Relaxed structures: ScAlO3

A uniaxial stress strained ScAlO3 along [001]. Positive strain is tensile. The atoms and the rest of the lattice relaxed, so that the only stress is the imposed one.

ScAlO3 (Pnma), -3% uniaxial strain along [001], relaxed in PBEsol (VASP):
{"group": "Pnma", "cell": {"a": 5.257, "b": 7.29, "c": 4.777}, "sites": [["Al", "4b", 0, 0, 0.5], ["O", "4c", 0.0444, 0.75, 0.6219], ["O", "8d", 0.1943, 0.563, 0.1878], ["Sc", "4c", 0.0746, 0.25, 0.9725]]}

ScAlO3 (Pnma), -1.5% uniaxial strain along [001], relaxed in PBEsol (VASP):
{"group": "Pnma", "cell": {"a": 5.241, "b": 7.248, "c": 4.851}, "sites": [["Al", "4b", 0, 0, 0.5], ["O", "4c", 0.0449, 0.75, 0.6222], ["O", "8d", 0.1945, 0.5627, 0.1895], ["Sc", "4c", 0.0723, 0.25, 0.9752]]}

ScAlO3 (Pnma), +1.5% uniaxial strain along [001], relaxed in PBEsol (VASP):
{"group": "Pnma", "cell": {"a": 5.21, "b": 7.175, "c": 4.999}, "sites": [["Al", "4b", 0, 0, 0.5], ["O", "4c", 0.0455, 0.75, 0.6217], ["O", "8d", 0.1943, 0.5618, 0.1919], ["Sc", "4c", 0.0678, 0.25, 0.9803]]}

ScAlO3 (Pnma), +3% uniaxial strain along [001], relaxed in PBEsol (VASP):
{"group": "Pnma", "cell": {"a": 5.195, "b": 7.143, "c": 5.073}, "sites": [["Al", "4b", 0, 0, 0.5], ["O", "4c", 0.0457, 0.75, 0.6208], ["O", "8d", 0.1939, 0.5613, 0.1925], ["Sc", "4c", 0.0655, 0.25, 0.9828]]}

ScAlO3 (Pnma), +3% uniaxial strain along [001], other dimensions held, relaxed in PBEsol (VASP):
{"group": "Pnma", "cell": {"a": 5.226, "b": 7.209, "c": 5.073}, "sites": [["Al", "4b", 0, 0, 0.5], ["O", "4c", 0.0467, 0.75, 0.6217], ["O", "8d", 0.1943, 0.562, 0.193], ["Sc", "4c", 0.0656, 0.25, 0.9816]]}
